Relaxed structures: Pd

Hydrostatic pressure was applied to Pd. The atoms and the lattice relaxed at each pressure.

Pd (Fm-3m), at 1.5 GPa, relaxed in PBEsol (Quantum ESPRESSO):
{"group": "Fm-3m", "cell": {"a": 3.871}, "sites": [["Pd", "4a", 0, 0, 0]]}

Pd (Fm-3m), at 1.5 GPa, relaxed in r2SCAN+SOC (VASP):
{"group": "Fm-3m", "cell": {"a": 3.901}, "sites": [["Pd", "4a", 0, 0, 0]]}

Pd (Fm-3m), at 3 GPa, relaxed in PBEsol (Quantum ESPRESSO):
{"group": "Fm-3m", "cell": {"a": 3.862}, "sites": [["Pd", "4a", 0, 0, 0]]}

Pd (Fm-3m), at 3 GPa, relaxed in r2SCAN+SOC (VASP):
{"group": "Fm-3m", "cell": {"a": 3.891}, "sites": [["Pd", "4a", 0, 0, 0]]}

Pd (Fm-3m), at 6 GPa, relaxed in r2SCAN+SOC (VASP):
{"group": "Fm-3m", "cell": {"a": 3.873}, "sites": [["Pd", "4a", 0, 0, 0]]}
